Relaxed structures: HfNbMn2

In HfNbMn2, every Hf atom was replaced by Sc, Ti or Zr. Each began in the structure of HfNbMn2, and the atoms and the lattice relaxed within its symmetry.

TiNbMn2 (P4/mmm), held on the lattice of HfNbMn2, spin-polarized, relaxed in PBEsol (VASP):
{"group": "P4/mmm", "cell": {"a": 3.065, "c": 6.147}, "sites": [["Mn", "2h", 0.5, 0.5, 0.2501], ["Nb", "1b", 0, 0, 0.5], ["Ti", "1a", 0, 0, 0]]}
